Computed properties of AuAg2Sn (P-6m2)

This crystal was derived from AuAg2In (P-6m2; itself made from Ag3In by substitution) by replacing In by Sn.

PBEsol: plane-wave DFT (VASP), gave the structure
MACE-MPA-0: machine-learned potential, relaxed for itself

Computing times, on virtual CPUs of a shared server
Method | k-points | One run
PBEsol (VASP) | 14×14×4 | 46 s on 1 CPU
r2SCAN (VASP) | 14×14×4 | 2 min on 1 CPU
MACE-MPA-0 | n/a | under 1 s on 1 CPU
One run is the wall time to compute the 4-atom cell from scratch, at fixed geometry with those k-points, plus any analysis of its bands, orbitals and charges, which differs between methods.

The plasma energy is the unscreened one, from the bands' slopes on the Fermi surface, which was sampled on a fine grid of its own, and not on the k-mesh. It is not the plasmon's energy, which is shifted by transitions between bands. Among metals that have been measured, Drude fits to optical data mostly come within 10% of such values for simple and noble metals. They are up to about 40% lower for transition metals and their compounds, and lower still for strongly correlated ones. The mean over directions is a root mean square. Spin-orbit coupling can matter with Au: in tests on metals with 5d elements, it lowered the plasma energy by 5% typically and 17% at most. The product ρλ of resistivity and mean free path follows from the Fermi surface alone, which was sampled on a fine grid of its own, and not on the k-mesh. It assumes one mean free path λ for all electrons, and gives neither ρ nor λ by itself. The smaller it is, the less resistivity a thin film's or wire's surfaces add. As a guide to real films it is rough: among metals that have been measured, fits to resistivity against thickness match it for some, and are larger for most, at times tenfold. The mean over directions is a harmonic one. Spin-orbit coupling can matter with Au: in tests on W and Pt, it raised ρλ by 10 to 25%.

Hexagonal, P-6m2 (No. 187), with a = 3.040 Å, c = 9.383 Å
Ag 2g (0, 0, 0.262)
Sn 1e (2/3, 1/3, 0)
Au 1f (2/3, 1/3, 1/2)

Property | Method and value
Formation energy (eV/atom) | PBEsol gives 0.063, MACE-MPA-0 gives 0.044
Volume per atom (Å³) | PBEsol gives 18.78, MACE-MPA-0 gives 20.23
Drude plasma energy (mean over directions), in eV | PBEsol gives 8.35
Resistivity times mean free path, ρλ (mean over directions), in 10⁻¹⁶ Ω m² | PBEsol gives 9.2

It has no band gap in PBEsol.

At 0 K, PBEsol finds no imaginary vibration at the zone centre. In PBEsol it is unstable against its elements.